Relaxed structures: TiO2

The amount of Pd in TiO2 was varied, by putting it in place of one Ti atom in cells of 54, 30 and 12 atoms. In each cell the atoms and the lattice relaxed.

TiO2 (I41/amd), relaxed in AM05 (Quantum ESPRESSO):
{"group": "I4_1/amd", "origin": 2, "cell": {"a": 3.776, "c": 9.592}, "sites": [["O", "8e", 0, 0.25, 0.1679], ["Ti", "4b", 0, 0.25, 0.375]]}

TiO2 (I41/amd), relaxed in r2SCAN+rVV10+SOC (our DFT code):
{"group": "I4_1/amd", "origin": 2, "cell": {"a": 3.775, "c": 9.53}, "sites": [["O", "8e", 0, 0.25, 0.167], ["Ti", "4b", 0, 0.25, 0.375]]}

TiO2 (I41/amd), relaxed in HISS (our DFT code):
{"group": "I4_1/amd", "origin": 2, "cell": {"a": 3.748, "c": 9.544}, "sites": [["O", "8e", 0, 0.25, 0.169], ["Ti", "4b", 0, 0.25, 0.375]]}

Pd substituting for Ti in TiO2 (I41/amd), 5.56% Pd, relaxed in HSE06 (our DFT code):
{"group": "I-4m2", "cell": {"a": 11.315, "c": 9.548}, "sites": [["O", "4e", 0, 0, 0.2931], ["O", "4f", 0, 0.5, 0.044], ["O", "8i", 0, 0.1665, 0.4559], ["O", "8i", 0, 0.167, 0.0431], ["O", "8i", 0, 0.3294, 0.2901], ["O", "8i", 0, 0.3351, 0.7047], ["O", "16j", 0.1645, 0.1678, 0.7939], ["O", "16j", 0.1665, 0.3324, 0.5425], ["Pd", "2c", 0, 0.5, 0.25], ["Ti", "2b", 0, 0, 0.5], ["Ti", "8g", 0.168, 0.168, 0], ["Ti", "8h", 0.1662, 0.3338, 0.75], ["Ti", "8i", 0, 0.1654, 0.246], ["Ti", "8i", 0, 0.3311, 0.4983]]}

Pd substituting for Ti in TiO2 (I41/amd), 5.56% Pd, relaxed in PBEsol (our DFT code):
{"group": "I-4m2", "cell": {"a": 11.345, "c": 9.52}, "sites": [["O", "4e", 0, 0, 0.2919], ["O", "4f", 0, 0.5, 0.0425], ["O", "8i", 0, 0.1665, 0.457], ["O", "8i", 0, 0.1673, 0.0418], ["O", "8i", 0, 0.3293, 0.2896], ["O", "8i", 0, 0.3357, 0.706], ["O", "16j", 0.1641, 0.1678, 0.7925], ["O", "16j", 0.1666, 0.3321, 0.5414], ["Pd", "2c", 0, 0.5, 0.25], ["Ti", "2b", 0, 0, 0.5], ["Ti", "8g", 0.1681, 0.1681, 0], ["Ti", "8h", 0.1664, 0.3336, 0.75], ["Ti", "8i", 0, 0.1653, 0.2458], ["Ti", "8i", 0, 0.3309, 0.499]]}

Pd substituting for Ti in TiO2 (I41/amd), 5.56% Pd, relaxed in r2SCAN (our DFT code):
{"group": "I-4m2", "cell": {"a": 11.372, "c": 9.547}, "sites": [["O", "4e", 0, 0, 0.292], ["O", "4f", 0, 0.5, 0.0422], ["O", "8i", 0, 0.1665, 0.4569], ["O", "8i", 0, 0.1671, 0.042], ["O", "8i", 0, 0.3291, 0.2898], ["O", "8i", 0, 0.3353, 0.7058], ["O", "16j", 0.1643, 0.1678, 0.7928], ["O", "16j", 0.1666, 0.3323, 0.5415], ["Pd", "2c", 0, 0.5, 0.25], ["Ti", "2b", 0, 0, 0.5], ["Ti", "8g", 0.1681, 0.1681, 0], ["Ti", "8h", 0.1663, 0.3337, 0.75], ["Ti", "8i", 0, 0.1652, 0.2458], ["Ti", "8i", 0, 0.3309, 0.4987]]}

Pd substituting for Ti in TiO2 (I41/amd), 5.56% Pd, relaxed in r2SCAN+rVV10+SOC (our DFT code):
{"group": "I-4m2", "cell": {"a": 11.364, "c": 9.491}, "sites": [["O", "4e", 0, 0, 0.2912], ["O", "4f", 0, 0.5, 0.0412], ["O", "8i", 0, 0.1665, 0.4576], ["O", "8i", 0, 0.1671, 0.0411], ["O", "8i", 0, 0.3293, 0.2888], ["O", "8i", 0, 0.3354, 0.7066], ["O", "16j", 0.1643, 0.1678, 0.792], ["O", "16j", 0.1666, 0.3323, 0.5407], ["Pd", "2c", 0, 0.5, 0.25], ["Ti", "2b", 0, 0, 0.5], ["Ti", "8g", 0.168, 0.168, 0], ["Ti", "8h", 0.1663, 0.3337, 0.75], ["Ti", "8i", 0, 0.1653, 0.246], ["Ti", "8i", 0, 0.331, 0.4987]]}

Pd substituting for Ti in TiO2 (I41/amd), 5.56% Pd, relaxed in HISS (our DFT code):
{"group": "I-4m2", "cell": {"a": 11.269, "c": 9.509}, "sites": [["O", "4e", 0, 0, 0.2933], ["O", "4f", 0, 0.5, 0.0447], ["O", "8i", 0, 0.1666, 0.4557], ["O", "8i", 0, 0.1669, 0.0431], ["O", "8i", 0, 0.3298, 0.2896], ["O", "8i", 0, 0.3349, 0.7046], ["O", "16j", 0.1646, 0.1677, 0.794], ["O", "16j", 0.1664, 0.3326, 0.5426], ["Pd", "2c", 0, 0.5, 0.25], ["Ti", "2b", 0, 0, 0.5], ["Ti", "8g", 0.1678, 0.1678, 0], ["Ti", "8h", 0.1662, 0.3338, 0.75], ["Ti", "8i", 0, 0.1655, 0.2464], ["Ti", "8i", 0, 0.3313, 0.4982]]}

Pd substituting for Ti in TiO2 (I41/amd), 10% Pd, relaxed in HSE06 (our DFT code):
{"group": "I-4", "cell": {"a": 8.454, "c": 9.518}, "sites": [["O", "4e", 0, 0, 0.2943], ["O", "4f", 0, 0.5, 0.5434], ["O", "8g", 0.0981, 0.6981, 0.2049], ["O", "8g", 0.1001, 0.2004, 0.4581], ["O", "8g", 0.1009, 0.1986, 0.0432], ["O", "8g", 0.1031, 0.7039, 0.79], ["Pd", "2d", 0, 0.5, 0.75], ["Ti", "2b", 0, 0, 0.5], ["Ti", "8g", 0.0991, 0.2008, 0.2535], ["Ti", "8g", 0.0997, 0.703, 0.9989]]}

Pd substituting for Ti in TiO2 (I41/amd), 10% Pd, relaxed in PBEsol (our DFT code):
{"group": "I-4", "cell": {"a": 8.477, "c": 9.497}, "sites": [["O", "4e", 0, 0, 0.2929], ["O", "4f", 0, 0.5, 0.5419], ["O", "8g", 0.0976, 0.6976, 0.2064], ["O", "8g", 0.101, 0.1997, 0.4591], ["O", "8g", 0.101, 0.1981, 0.0422], ["O", "8g", 0.1037, 0.7037, 0.7898], ["Pd", "2d", 0, 0.5, 0.75], ["Ti", "2b", 0, 0, 0.5], ["Ti", "8g", 0.0989, 0.2005, 0.2537], ["Ti", "8g", 0.0997, 0.7033, 0.9995]]}

Pd substituting for Ti in TiO2 (I41/amd), 10% Pd, relaxed in r2SCAN (our DFT code):
{"group": "I-4", "cell": {"a": 8.498, "c": 9.52}, "sites": [["O", "4e", 0, 0, 0.2931], ["O", "4f", 0, 0.5, 0.5416], ["O", "8g", 0.098, 0.6979, 0.2062], ["O", "8g", 0.1004, 0.2001, 0.4589], ["O", "8g", 0.1008, 0.1985, 0.0422], ["O", "8g", 0.1036, 0.7041, 0.7898], ["Pd", "2d", 0, 0.5, 0.75], ["Ti", "2b", 0, 0, 0.5], ["Ti", "8g", 0.0985, 0.2008, 0.2537], ["Ti", "8g", 0.0997, 0.7032, 0.999]]}

Pd substituting for Ti in TiO2 (I41/amd), 10% Pd, relaxed in r2SCAN+rVV10+SOC (our DFT code):
{"group": "I-4", "cell": {"a": 8.492, "c": 9.462}, "sites": [["O", "4e", 0, 0, 0.2922], ["O", "4f", 0, 0.5, 0.5406], ["O", "8g", 0.0981, 0.6978, 0.207], ["O", "8g", 0.1004, 0.2, 0.4598], ["O", "8g", 0.1007, 0.1985, 0.0414], ["O", "8g", 0.1036, 0.7038, 0.7888], ["Pd", "2d", 0, 0.5, 0.75], ["Ti", "2b", 0, 0, 0.5], ["Ti", "8g", 0.0986, 0.2008, 0.2535], ["Ti", "8g", 0.0999, 0.703, 0.999]]}

Pd substituting for Ti in TiO2 (I41/amd), 10% Pd, relaxed in HISS (our DFT code):
{"group": "I-4", "cell": {"a": 8.418, "c": 9.478}, "sites": [["O", "4e", 0, 0, 0.2944], ["O", "4f", 0, 0.5, 0.5441], ["O", "8g", 0.0984, 0.6983, 0.2047], ["O", "8g", 0.0998, 0.2006, 0.4581], ["O", "8g", 0.1009, 0.1988, 0.0434], ["O", "8g", 0.1026, 0.7036, 0.7895], ["Pd", "2d", 0, 0.5, 0.75], ["Ti", "2b", 0, 0, 0.5], ["Ti", "8g", 0.0993, 0.2007, 0.2533], ["Ti", "8g", 0.0998, 0.7026, 0.9987]]}

Pd substituting for Ti in TiO2 (I41/amd), 25% Pd, relaxed in HSE06 (our DFT code):
{"group": "C222", "cell": {"a": 5.399, "b": 9.381, "c": 5.394}, "sites": [["O", "4g", 0, 0.2917, 0], ["O", "4h", 0, 0.2102, 0.5], ["O", "8l", 0.2462, 0.4591, 0.2472], ["Pd", "2d", 0, 0, 0.5], ["Ti", "2b", 0, 0.5, 0], ["Ti", "4k", 0.25, 0.25, 0.2478]]}

Pd substituting for Ti in TiO2 (I41/amd), 25% Pd, relaxed in PBEsol (our DFT code):
{"group": "C222", "cell": {"a": 5.418, "b": 9.371, "c": 5.409}, "sites": [["O", "4g", 0, 0.2885, 0], ["O", "4h", 0, 0.209, 0.5], ["O", "8l", 0.2459, 0.0401, 0.2527], ["Pd", "2b", 0, 0.5, 0], ["Ti", "2d", 0, 0, 0.5], ["Ti", "4k", 0.25, 0.25, 0.2525]]}

Pd substituting for Ti in TiO2 (I41/amd), 25% Pd, relaxed in r2SCAN (our DFT code):
{"group": "C222", "cell": {"a": 5.432, "b": 9.388, "c": 5.425}, "sites": [["O", "4g", 0, 0.2881, 0], ["O", "4h", 0, 0.2092, 0.5], ["O", "8l", 0.2458, 0.0402, 0.2531], ["Pd", "2b", 0, 0.5, 0], ["Ti", "2d", 0, 0, 0.5], ["Ti", "4k", 0.25, 0.25, 0.2524]]}

Pd substituting for Ti in TiO2 (I41/amd), 25% Pd, relaxed in AM05 (Quantum ESPRESSO):
{"group": "C222", "cell": {"a": 5.433, "b": 9.428, "c": 5.424}, "sites": [["O", "4g", 0, 0.2916, 0], ["O", "4h", 0, 0.2115, 0.5], ["O", "8l", 0.2453, 0.4587, 0.2466], ["Pd", "2d", 0, 0, 0.5], ["Ti", "2b", 0, 0.5, 0], ["Ti", "4k", 0.25, 0.25, 0.2473]]}

Pd substituting for Ti in TiO2 (I41/amd), 25% Pd, relaxed in r2SCAN+rVV10+SOC (our DFT code):
{"group": "C222", "cell": {"a": 5.426, "b": 9.329, "c": 5.419}, "sites": [["O", "4g", 0, 0.287, 0], ["O", "4h", 0, 0.2101, 0.5], ["O", "8l", 0.2459, 0.0391, 0.2529], ["Pd", "2b", 0, 0.5, 0], ["Ti", "2d", 0, 0, 0.5], ["Ti", "4k", 0.25, 0.25, 0.2523]]}

Pd substituting for Ti in TiO2 (I41/amd), 25% Pd, relaxed in HISS (our DFT code):
{"group": "C222", "cell": {"a": 5.373, "b": 9.333, "c": 5.369}, "sites": [["O", "4g", 0, 0.2915, 0], ["O", "4h", 0, 0.2097, 0.5], ["O", "8l", 0.2467, 0.4597, 0.2475], ["Pd", "2d", 0, 0, 0.5], ["Ti", "2b", 0, 0.5, 0], ["Ti", "4k", 0.25, 0.25, 0.2479]]}
